Relaxed structures: ZrO2

Hydrostatic pressure was applied to ZrO2. The atoms and the lattice relaxed at each pressure.

ZrO2 (P21/c), at 3 GPa, relaxed in PBEsol (VASP):
{"group": "P2_1/c", "cell": {"a": 5.087, "b": 5.216, "c": 5.231, "beta": 99.11}, "sites": [["O", "4e", 0.0776, 0.1495, 0.8295], ["O", "4e", 0.4463, 0.7408, 0.9829], ["Zr", "4e", 0.2776, 0.0418, 0.2098]]}

ZrO2 (P21/c), at 3 GPa, relaxed in PBE (GPAW):
{"group": "P2_1/c", "cell": {"a": 5.14, "b": 5.222, "c": 5.315, "beta": 99.46}, "sites": [["O", "4e", 0.0696, 0.1648, 0.8421], ["O", "4e", 0.4486, 0.7423, 0.9785], ["Zr", "4e", 0.2766, 0.043, 0.2097]]}

ZrO2 (P21/c), at 6 GPa, relaxed in PBEsol (VASP):
{"group": "P2_1/c", "cell": {"a": 5.041, "b": 5.217, "c": 5.159, "beta": 98.49}, "sites": [["O", "4e", 0.0847, 0.137, 0.8185], ["O", "4e", 0.4449, 0.7396, 0.9856], ["Zr", "4e", 0.2774, 0.0405, 0.211]]}

ZrO2 (P21/c), at 6 GPa, relaxed in PBE (GPAW):
{"group": "P2_1/c", "cell": {"a": 5.096, "b": 5.223, "c": 5.249, "beta": 99.06}, "sites": [["O", "4e", 0.0765, 0.1514, 0.8305], ["O", "4e", 0.4465, 0.7409, 0.9818], ["Zr", "4e", 0.2771, 0.0418, 0.2099]]}

ZrO2 (P21/c), at 12 GPa, relaxed in PBEsol (VASP):
{"group": "P2_1/c", "cell": {"a": 4.964, "b": 5.209, "c": 5.028, "beta": 97.1}, "sites": [["O", "4e", 0.0956, 0.1198, 0.8023], ["O", "4e", 0.4437, 0.7385, 0.9898], ["Zr", "4e", 0.2761, 0.0383, 0.2148]]}

ZrO2 (P21/c), at 12 GPa, relaxed in PBE (GPAW):
{"group": "P2_1/c", "cell": {"a": 5.012, "b": 5.22, "c": 5.114, "beta": 97.87}, "sites": [["O", "4e", 0.0888, 0.1295, 0.8109], ["O", "4e", 0.4442, 0.7389, 0.9872], ["Zr", "4e", 0.2766, 0.0393, 0.2124]]}
